Relaxed structures: IrRuRh4Ni2Al8

In IrRuRh4Ni2Al8, every Ru atom was replaced by Ag or Pt. Each began in the structure of IrRuRh4Ni2Al8, and the atoms and the lattice relaxed within its symmetry.

IrRuRh4Ni2Al8 (Imm2), relaxed in SOGGA (VASP):
{"group": "Imm2", "cell": {"a": 5.893, "b": 8.337, "c": 8.338}, "sites": [["Al", "4c", 0.2435, 0.5, 0.7512], ["Al", "4c", 0.2477, 0, 0.748], ["Al", "8e", 0.2497, 0.2517, 0.0001], ["Ir", "2a", 0, 0, 0.9989], ["Ni", "4d", 0, 0.2492, 0.7515], ["Rh", "2a", 0, 0, 0.5006], ["Rh", "2b", 0, 0.5, 0.4993], ["Rh", "4d", 0, 0.2486, 0.2501], ["Ru", "2b", 0, 0.5, 0.9989]]}

AgIrRh4Ni2Al8 (Imm2), relaxed in PBEsol (GPAW):
{"group": "Imm2", "cell": {"a": 5.829, "b": 8.532, "c": 8.563}, "sites": [["Ag", "2b", 0, 0.5, 0.9922], ["Al", "4c", 0.2386, 0, 0.2457], ["Al", "4c", 0.2454, 0.5, 0.2527], ["Al", "8e", 0.2445, 0.2535, 0.5004], ["Ir", "2a", 0, 0, 0.9979], ["Ni", "4d", 0, 0.2468, 0.2533], ["Rh", "2a", 0, 0, 0.502], ["Rh", "2b", 0, 0.5, 0.5027], ["Rh", "4d", 0, 0.2483, 0.7502]]}

AgIrRh4Ni2Al8 (Imm2), relaxed in SOGGA (VASP):
{"group": "Imm2", "cell": {"a": 5.818, "b": 8.484, "c": 8.514}, "sites": [["Ag", "2b", 0, 0.5, 0.0079], ["Al", "4c", 0.2389, 0, 0.754], ["Al", "4c", 0.2453, 0.5, 0.7475], ["Al", "8e", 0.2444, 0.2533, 0.4997], ["Ir", "2a", 0, 0, 0.0022], ["Ni", "4d", 0, 0.2467, 0.7467], ["Rh", "2a", 0, 0, 0.4976], ["Rh", "2b", 0, 0.5, 0.4972], ["Rh", "4d", 0, 0.2484, 0.2499]]}

IrPtRh4Ni2Al8 (Imm2), relaxed in PBEsol (GPAW):
{"group": "Imm2", "cell": {"a": 5.807, "b": 8.501, "c": 8.523}, "sites": [["Al", "4c", 0.2412, 0, 0.7518], ["Al", "4c", 0.2438, 0.5, 0.7484], ["Al", "8e", 0.2466, 0.2517, 0.5001], ["Ir", "2a", 0, 0, 0.001], ["Ni", "4d", 0, 0.2477, 0.7502], ["Pt", "2b", 0, 0.5, 0.0036], ["Rh", "2a", 0, 0, 0.497], ["Rh", "2b", 0, 0.5, 0.4979], ["Rh", "4d", 0, 0.2489, 0.2497]]}

IrPtRh4Ni2Al8 (Imm2), relaxed in SOGGA (VASP):
{"group": "Imm2", "cell": {"a": 5.792, "b": 8.456, "c": 8.478}, "sites": [["Al", "4c", 0.2413, 0, 0.7516], ["Al", "4c", 0.2439, 0.5, 0.7484], ["Al", "8e", 0.2463, 0.2516, 0.5002], ["Ir", "2a", 0, 0, 0.0012], ["Ni", "4d", 0, 0.2479, 0.7506], ["Pt", "2b", 0, 0.5, 0.0037], ["Rh", "2a", 0, 0, 0.4964], ["Rh", "2b", 0, 0.5, 0.4976], ["Rh", "4d", 0, 0.2492, 0.2496]]}
